Relaxed structures: Ag2TlAsS4

Films of Ag2TlAsS4 with (010) faces were cut to different thicknesses. Each has the bulk's composition, and bare surfaces. Indices refer to the conventional cell of the ordered crystal (I222). The in-plane lattice was held at the bulk's, and all atoms relaxed.

Ag2TlAsS4 (I222), relaxed in PBEsol:
{"group": "I222", "cell": {"a": 6.646, "b": 6.768, "c": 8.047}, "sites": [["Ag", "4j", 0, 0.5, 0.1989], ["As", "2c", 0, 0, 0.5], ["S", "8k", 0.1915, 0.1925, 0.3472], ["Tl", "2a", 0, 0, 0]]}

The (010) surface of Ag2TlAsS4 (I222), 6.8 Å film, relaxed in r2SCAN:
16
Lattice="8.2118 0 0 0 6.7093 0 0 0 18.9967" pbc="T T F"
S 6.97 2.066 6.431
S 1.242 4.643 6.431
As 0 3.355 7.632
Tl 4.106 3.355 7.686
Ag 6.769 0.204 8.029
Ag 1.443 6.505 8.029
S 1.244 2.06 8.965
S 6.968 4.65 8.965
S 5.35 1.295 10.031
S 2.862 5.414 10.031
Ag 2.663 3.151 10.968
Ag 5.548 3.558 10.968
Tl 0 0 11.311
As 4.106 0 11.365
S 2.864 1.288 12.566
S 5.348 5.421 12.566

The (010) surface of Ag2TlAsS4 (I222), 6.8 Å film, relaxed in PBEsol:
16
Lattice="8.0473 0 0 0 6.6461 0 0 0 18.9967" pbc="T T F"
S 6.8 2.019 6.445
S 1.248 4.627 6.445
As 0 3.323 7.632
Tl 4.024 3.323 7.709
Ag 6.623 0.26 8.118
Ag 1.424 6.386 8.118
S 1.236 1.997 8.972
S 6.812 4.649 8.972
S 5.259 1.326 10.025
S 2.788 5.32 10.025
Ag 2.599 3.063 10.879
Ag 5.448 3.583 10.879
Tl 0 0 11.288
As 4.024 0 11.365
S 2.776 1.304 12.552
S 5.271 5.342 12.552

The (010) surface of Ag2TlAsS4 (I222), 6.8 Å film, relaxed in HSE06:
16
Lattice="8.5882 0 0 0 6.7389 0 0 0 18.9967" pbc="T T F"
S 7.305 2.118 6.509
S 1.283 4.621 6.509
As 0 3.369 7.703
Tl 4.294 3.369 7.688
Ag 7.102 0.18 8.023
Ag 1.486 6.559 8.023
S 1.237 2.069 9.011
S 7.351 4.67 9.011
S 5.531 1.301 9.986
S 3.057 5.438 9.986
Ag 2.808 3.189 10.973
Ag 5.78 3.55 10.973
Tl 0 0 11.308
As 4.294 0 11.294
S 3.011 1.251 12.488
S 5.578 5.488 12.488

The (010) surface of Ag2TlAsS4 (I222), 10.2 Å film, relaxed in r2SCAN:
24
Lattice="8.2118 0 0 0 6.7093 0 0 0 22.3865" pbc="T T F"
S 7.038 2.011 6.413
S 1.174 4.698 6.413
As 0 3.355 7.625
Tl 4.106 3.355 7.658
Ag 6.776 0.136 7.987
Ag 1.436 6.573 7.987
S 1.316 2.136 8.951
S 6.896 4.573 8.951
S 5.306 1.294 9.899
S 2.905 5.415 9.899
Tl 0 0 11.193
As 4.106 0 11.193
Ag 2.323 3.355 11.193
Ag 5.889 3.355 11.193
S 2.905 1.294 12.488
S 5.306 5.415 12.488
S 6.896 2.136 13.436
S 1.316 4.573 13.436
Ag 1.436 0.136 14.399
Ag 6.776 6.573 14.399
Tl 4.106 3.355 14.728
As 0 3.355 14.761
S 1.174 2.011 15.973
S 7.038 4.698 15.973

The (010) surface of Ag2TlAsS4 (I222), 10.2 Å film, relaxed in PBEsol:
24
Lattice="8.0473 0 0 0 6.6461 0 0 0 22.3865" pbc="T T F"
S 6.902 1.933 6.471
S 1.145 4.713 6.471
As 0 3.323 7.664
Tl 4.024 3.323 7.711
Ag 6.626 0.178 8.151
Ag 1.421 6.468 8.151
S 1.335 2.112 9.004
S 6.712 4.534 9.004
S 5.209 1.337 9.906
S 2.839 5.309 9.906
Tl 0 0 11.193
As 4.024 0 11.193
Ag 2.028 3.323 11.193
Ag 6.02 3.323 11.193
S 2.839 1.337 12.48
S 5.209 5.309 12.48
S 6.712 2.112 13.382
S 1.335 4.534 13.382
Ag 1.421 0.178 14.236
Ag 6.626 6.468 14.236
As 0 3.323 14.722
Tl 4.024 3.323 14.675
S 1.145 1.933 15.915
S 6.902 4.713 15.915

The (010) surface of Ag2TlAsS4 (I222), 10.2 Å film, relaxed in HSE06:
24
Lattice="8.5882 0 0 0 6.7389 0 0 0 22.3865" pbc="T T F"
S 7.39 2.044 6.499
S 1.199 4.694 6.499
As 0 3.369 7.697
Tl 4.294 3.369 7.759
Ag 7.097 0.13 8.026
Ag 1.491 6.609 8.026
S 1.321 2.151 8.997
S 7.267 4.588 8.997
S 5.516 1.282 9.92
S 3.072 5.457 9.92
Tl 0 0 11.193
As 4.294 0 11.193
Ag 2.334 3.369 11.193
Ag 6.255 3.369 11.193
S 3.072 1.282 12.467
S 5.516 5.457 12.467
S 7.267 2.151 13.389
S 1.321 4.588 13.389
Ag 1.491 0.13 14.36
Ag 7.097 6.609 14.36
Tl 4.294 3.369 14.627
As 0 3.369 14.689
S 1.199 2.044 15.888
S 7.39 4.694 15.888

The (010) surface of Ag2TlAsS4 (I222), 13.6 Å film, relaxed in r2SCAN:
32
Lattice="8.2118 0 0 0 6.7093 0 0 0 25.7763" pbc="T T F"
S 7.064 1.981 6.424
S 1.148 4.728 6.424
As 0 3.355 7.616
Tl 4.106 3.355 7.605
Ag 6.765 0.18 8.099
Ag 1.447 6.529 8.099
S 1.333 2.145 8.942
S 6.879 4.564 8.942
S 5.238 1.367 9.893
S 2.974 5.343 9.893
As 4.106 0 11.17
Ag 2.083 3.3 11.156
Ag 6.128 3.409 11.156
Tl 0 0 11.257
S 2.827 1.208 12.468
S 5.385 5.502 12.468
S 6.933 2.147 13.308
S 1.279 4.562 13.308
Tl 4.106 3.355 14.519
Ag 6.189 0.055 14.62
As 0 3.355 14.606
Ag 2.022 6.655 14.62
S 1.132 1.988 15.883
S 7.08 4.721 15.883
S 5.439 1.21 16.834
S 2.773 5.5 16.834
Ag 2.659 3.174 17.677
Ag 5.552 3.535 17.677
Tl 0 0 18.171
As 4.106 0 18.16
S 2.958 1.373 19.352
S 5.254 5.336 19.352

The (010) surface of Ag2TlAsS4 (I222), 13.6 Å film, relaxed in PBEsol:
32
Lattice="8.0473 0 0 0 6.6461 0 0 0 25.7763" pbc="T T F"
S 6.943 1.88 6.52
S 1.104 4.766 6.52
As 0 3.323 7.671
Tl 4.024 3.323 7.676
Ag 6.624 0.242 8.344
Ag 1.424 6.404 8.344
S 1.372 2.122 9.006
S 6.675 4.524 9.006
S 5.139 1.454 9.961
S 2.908 5.192 9.961
As 4.024 0 11.175
Ag 1.607 3.248 11.187
Ag 6.44 3.399 11.187
Tl 0 0 11.335
S 2.727 1.201 12.489
S 5.32 5.445 12.489
S 6.751 2.122 13.287
S 1.296 4.524 13.287
Tl 4.024 3.323 14.441
Ag 5.631 0.076 14.589
As 0 3.323 14.601
Ag 2.416 6.571 14.589
S 1.115 1.869 15.815
S 6.932 4.777 15.815
S 5.396 1.201 16.77
S 2.652 5.445 16.77
Ag 2.6 3.081 17.432
Ag 5.447 3.565 17.432
Tl 0 0 18.1
As 4.024 0 18.105
S 2.919 1.443 19.256
S 5.128 5.203 19.256

The (010) surface of Ag2TlAsS4 (I222), 13.6 Å film, relaxed in HSE06:
32
Lattice="8.5882 0 0 0 6.7389 0 0 0 25.7763" pbc="T T F"
S 7.397 2.033 6.526
S 1.191 4.706 6.526
As 0 3.369 7.713
Tl 4.294 3.369 7.709
Ag 7.087 0.165 8.121
Ag 1.501 6.574 8.121
S 1.322 2.148 9.014
S 7.267 4.591 9.014
S 5.451 1.343 9.917
S 3.138 5.396 9.917
As 4.294 0 11.183
Ag 2.207 3.343 11.177
Ag 6.381 3.396 11.177
Tl 0 0 11.322
S 2.991 1.201 12.453
S 5.597 5.538 12.453
S 7.285 2.168 13.324
S 1.303 4.571 13.324
Tl 4.294 3.369 14.454
Ag 6.501 0.026 14.599
As 0 3.369 14.593
Ag 2.087 6.713 14.599
S 1.157 2.027 15.859
S 7.432 4.712 15.859
S 5.616 1.222 16.763
S 2.972 5.517 16.763
Ag 2.793 3.205 17.655
Ag 5.795 3.534 17.655
Tl 0 0 18.067
As 4.294 0 18.063
S 3.103 1.337 19.25
S 5.486 5.402 19.25

The (010) surface of Ag2TlAsS4 (I222), 16.9 Å film, relaxed in r2SCAN:
40
Lattice="8.2118 0 0 0 6.7093 0 0 0 29.1661" pbc="T T F"
S 7.103 1.949 6.434
S 1.109 4.761 6.434
As 0 3.355 7.62
Tl 4.106 3.355 7.577
Ag 6.76 0.178 8.149
Ag 1.452 6.531 8.149
S 1.362 2.177 8.95
S 6.85 4.533 8.95
S 5.221 1.391 9.876
S 2.991 5.319 9.876
As 4.106 0 11.13
Tl 0 0 11.238
Ag 1.85 3.356 11.183
Ag 6.362 3.354 11.183
S 2.816 1.213 12.423
S 5.396 5.496 12.423
S 6.982 2.08 13.306
S 1.229 4.629 13.306
Ag 2.414 0 14.583
Ag 5.798 0 14.583
As 0 3.355 14.583
Tl 4.106 3.355 14.583
S 1.229 2.08 15.86
S 6.982 4.629 15.86
S 5.396 1.213 16.743
S 2.816 5.496 16.743
Tl 0 0 17.928
As 4.106 0 18.036
Ag 1.85 3.354 17.983
Ag 6.362 3.356 17.983
S 2.991 1.391 19.29
S 5.221 5.319 19.29
S 6.85 2.177 20.216
S 1.362 4.533 20.216
Ag 1.452 0.178 21.017
Ag 6.76 6.531 21.017
As 0 3.355 21.546
Tl 4.106 3.355 21.589
S 1.109 1.949 22.732
S 7.103 4.761 22.732

The (010) surface of Ag2TlAsS4 (I222), 16.9 Å film, relaxed in PBEsol:
40
Lattice="8.0473 0 0 0 6.6461 0 0 0 29.1661" pbc="T T F"
S 6.957 1.872 6.544
S 1.09 4.774 6.544
As 0 3.323 7.701
Tl 4.024 3.323 7.668
Ag 6.619 0.22 8.352
Ag 1.428 6.426 8.352
S 1.387 2.142 9.033
S 6.661 4.504 9.033
S 5.129 1.45 9.958
S 2.918 5.196 9.958
As 4.024 0 11.18
Ag 1.651 3.283 11.229
Ag 6.396 3.363 11.229
Tl 0 0 11.297
S 2.724 1.222 12.479
S 5.323 5.424 12.479
S 6.814 2.044 13.297
S 1.233 4.602 13.297
Ag 2.439 0 14.583
Ag 5.609 0 14.583
As 0 3.323 14.583
Tl 4.024 3.323 14.583
S 1.233 2.044 15.869
S 6.814 4.602 15.869
S 5.323 1.222 16.687
S 2.724 5.424 16.687
Tl 0 0 17.869
Ag 6.396 3.283 17.937
Ag 1.651 3.363 17.937
As 4.024 0 17.986
S 2.918 1.45 19.208
S 5.129 5.196 19.208
S 6.661 2.142 20.133
S 1.387 4.504 20.133
Ag 1.428 0.22 20.814
Ag 6.619 6.426 20.814
As 0 3.323 21.466
Tl 4.024 3.323 21.498
S 1.09 1.872 22.622
S 6.957 4.774 22.622

The (010) surface of Ag2TlAsS4 (I222), 16.9 Å film, relaxed in HSE06:
40
Lattice="8.5882 0 0 0 6.7389 0 0 0 29.1661" pbc="T T F"
S 7.409 2.025 6.534
S 1.18 4.714 6.534
As 0 3.369 7.724
Tl 4.294 3.369 7.721
Ag 7.089 0.15 8.118
Ag 1.499 6.588 8.118
S 1.334 2.161 9.024
S 7.254 4.578 9.024
S 5.457 1.338 9.921
S 3.131 5.401 9.921
As 4.294 0 11.184
Ag 2.214 3.361 11.21
Ag 6.375 3.378 11.21
Tl 0 0 11.281
S 3.006 1.217 12.455
S 5.583 5.522 12.455
S 7.343 2.111 13.318
S 1.245 4.628 13.318
Ag 2.148 0 14.583
Ag 6.44 0 14.583
As 0 3.369 14.583
Tl 4.294 3.369 14.583
S 1.245 2.111 15.848
S 7.343 4.628 15.848
S 5.583 1.217 16.712
S 3.006 5.522 16.712
Tl 0 0 17.885
As 4.294 0 17.982
Ag 2.214 3.378 17.956
Ag 6.375 3.361 17.956
S 3.131 1.338 19.245
S 5.457 5.401 19.245
S 7.254 2.161 20.143
S 1.334 4.578 20.143
Ag 1.499 0.15 21.048
Ag 7.089 6.588 21.048
As 0 3.369 21.442
Tl 4.294 3.369 21.445
S 1.18 2.025 22.632
S 7.409 4.714 22.632
